Computed properties of Fe2PtNi9 (P4/mmm)

The starting structure is that of Ni3Fe (Pm-3m), with 1/3 of the Fe replaced by Pt in one ordered arrangement.

Method
We optimised the atoms and lattice with plane-wave PBE in VASP, keeping the symmetry. We then ran r2SCAN (VASP) on the result. For comparison we relaxed it with the machine-learned potential MACE-MPA-0.

Computing times, on virtual CPUs of a shared server
Method | k-points | One run
PBE (VASP) | 8×8×3 | 3 min on 6 CPUs
r2SCAN (VASP) | 8×8×3 | 14 min on 8 CPUs
MACE-MPA-0 | n/a | under 1 s on 1 CPU
One run is the wall time to compute the 12-atom cell from scratch, at fixed geometry with those k-points, plus any analysis of its bands, orbitals and charges, which differs between methods.

The density of states is a broadened average over interpolated bands, and can be 20% or more from the value at the Fermi level itself. The spins were started parallel, and another order may lie lower.

Structure
data_Fe2PtNi9
_symmetry_space_group_name_H-M 'P4/mmm'
_symmetry_Int_Tables_number 123
_cell_length_a 3.586
_cell_length_b 3.586
_cell_length_c 10.715
_cell_angle_alpha 90
_cell_angle_beta 90
_cell_angle_gamma 90
loop_
_atom_site_label
_atom_site_fract_x
_atom_site_fract_y
_atom_site_fract_z
Fe1 0 0 0.336
Ni1 0 0.5 0.176
Ni2 0.5 0.5 0
Ni3 0 0.5 0.5
Ni4 0.5 0.5 0.3375
Pt1 0 0 0

Stability
At 0 K, MACE-MPA-0 finds no imaginary vibration in a supercell of 48 atoms.

Properties
Formation energy (eV/atom): PBE gives −0.076, MACE-MPA-0 gives −0.075
Spin moment per atom (μB): PBE gives 0.97, r2SCAN gives 1.08
Volume per atom (Å³): PBE gives 11.48, MACE-MPA-0 gives 11.54
Bulk modulus (GPa): MACE-MPA-0 gives 212
Density of states within 0.4 eV of E_F (states/eV per atom): PBE gives 1.09, r2SCAN gives 0.86

It has no band gap in PBE, and the states at the Fermi level are mainly Ni d.